Relaxed structures: Ba2ZrTiO6

In Ba2ZrTiO6, every Ti atom was replaced by Nb, Sn or Hf. Each began in the structure of Ba2ZrTiO6, and the atoms and the lattice relaxed within its symmetry.

Ba2ZrTiO6 (Fm-3m), relaxed in PBEsol (CP2K):
{"group": "Fm-3m", "cell": {"a": 8.198}, "sites": [["Ba", "8c", 0.25, 0.25, 0.25], ["O", "24e", 0, 0, 0.2574], ["Ti", "4b", 0, 0, 0.5], ["Zr", "4a", 0, 0, 0]]}

Ba2ZrNbO6 (Fm-3m), relaxed in SCAN (VASP):
{"group": "Fm-3m", "cell": {"a": 8.321}, "sites": [["Ba", "8c", 0.25, 0.25, 0.25], ["Nb", "4a", 0, 0, 0], ["O", "24e", 0, 0, 0.2465], ["Zr", "4b", 0, 0, 0.5]]}

Ba2ZrNbO6 (Fm-3m), relaxed in PBEsol (CP2K):
{"group": "Fm-3m", "cell": {"a": 8.31}, "sites": [["Ba", "8c", 0.25, 0.25, 0.25], ["Nb", "4a", 0, 0, 0], ["O", "24e", 0, 0, 0.2452], ["Zr", "4b", 0, 0, 0.5]]}

Ba2ZrSnO6 (Fm-3m), relaxed in PBEsol (CP2K):
{"group": "Fm-3m", "cell": {"a": 8.387}, "sites": [["Ba", "8c", 0.25, 0.25, 0.25], ["O", "24e", 0, 0, 0.2506], ["Sn", "4a", 0, 0, 0], ["Zr", "4b", 0, 0, 0.5]]}

Ba2ZrHfO6 (Fm-3m), relaxed in SCAN (VASP):
{"group": "Fm-3m", "cell": {"a": 8.353}, "sites": [["Ba", "8c", 0.25, 0.25, 0.25], ["Hf", "4b", 0, 0, 0.5], ["O", "24e", 0, 0, 0.2517], ["Zr", "4a", 0, 0, 0]]}

Ba2ZrHfO6 (Fm-3m), held on the lattice of Ba2ZrTiO6, relaxed in PBE (VASP):
{"group": "Fm-3m", "cell": {"a": 8.242}, "sites": [["Ba", "8c", 0.25, 0.25, 0.25], ["Hf", "4a", 0, 0, 0], ["O", "24e", 0, 0, 0.2489], ["Zr", "4b", 0, 0, 0.5]]}

Ba2ZrHfO6 (Fm-3m), held on the lattice of Ba2ZrTiO6, relaxed in SCAN (VASP):
{"group": "Fm-3m", "cell": {"a": 8.187}, "sites": [["Ba", "8c", 0.25, 0.25, 0.25], ["Hf", "4b", 0, 0, 0.5], ["O", "24e", 0, 0, 0.2515], ["Zr", "4a", 0, 0, 0]]}

Ba2ZrHfO6 (Fm-3m), held on the lattice of Ba2ZrTiO6, relaxed in PBEsol (CP2K):
{"group": "Fm-3m", "cell": {"a": 8.198}, "sites": [["Ba", "8c", 0.25, 0.25, 0.25], ["Hf", "4b", 0, 0, 0.5], ["O", "24e", 0, 0, 0.2519], ["Zr", "4a", 0, 0, 0]]}
